SrAuSe2 (C2/m)

This crystal was modelled from SrAuO2 (C2/m) by replacing O by Se.

Method
The geometry is from HSE06 (VASP, 520 eV cutoff) under symmetry constraints. Values from r2SCAN (VASP) and the machine-learned potential MACE-MPA-0 follow a separate relaxation.

Computing times, on virtual CPUs of a shared Intel Xeon server
Method | k-points | One run
HSE06 (VASP) | 2×2×4 | 5.9 min on 4 CPUs
r2SCAN (VASP) | 4×4×6 | 5.7 min on 1 CPU
SCAN (VASP) | 4×4×6 | 6.6 min on 1 CPU
MGGAC (VASP) | 4×4×6 | 6.5 min on 1 CPU
LC-ωPBE (VASP) | 2×2×4 | 2.3 min on 6 CPUs
MACE-MPA-0 | n/a | under 1 s on 1 CPU
One run is the wall time to compute the 8-atom cell from scratch, at fixed geometry with those k-points, plus any analysis of its bands, orbitals and charges, which differs between methods. Semilocal runs correct the energies, forces and stresses of HSE06 (VASP) for a coarse k-mesh, and a single run's time leaves them out.

The HSE06 k-mesh is coarse, which can put its gap about 0.05 eV off.

Structure
data_SrAuSe2
_symmetry_space_group_name_H-M 'C2/m'
_symmetry_Int_Tables_number 12
_cell_length_a 8.385
_cell_length_b 12.006
_cell_length_c 4.466
_cell_angle_alpha 90
_cell_angle_beta 90.59
_cell_angle_gamma 90
loop_
_atom_site_label
_atom_site_fract_x
_atom_site_fract_y
_atom_site_fract_z
Se1 0 0.2089 0.5
Se2 0.7411 0 0.1963
Sr1 0.25 0.25 0
Au1 0 0 0.5
Au2 0 0.5 0.5

Sr has 6 Se at 3.09 to 3.13 Å.

Properties
Property | HSE06 | r2SCAN | MACE-MPA-0
Band gap (eV) | 1.17 | 0.58 | n/a
Formation energy (eV/atom) | −1.141 | −1.193 | −1.011
Volume per atom (Å³) | 28.10 | 28.01 | 28.33
Bulk modulus (GPa) | n/a | n/a | 37
Harmonic-mean electron mass (m_e) | n/a | 0.207 | n/a
Harmonic-mean hole mass (m_e) | n/a | 0.68 | n/a

In HSE06 the gap is indirect; the valence edge is mainly Se p. LC-ωPBE typically makes a semiconductor's gap 4.5 eV too wide. The hybrid LC-ωPBE in the program VASP disagrees on the band gap, giving 5.41 eV. Local-orbital PBEsol in the program SIESTA disagrees on the band gap, giving 0.26 eV.

Stability
At 0 K, MACE-MPA-0 finds a vibration that is very soft or unstable.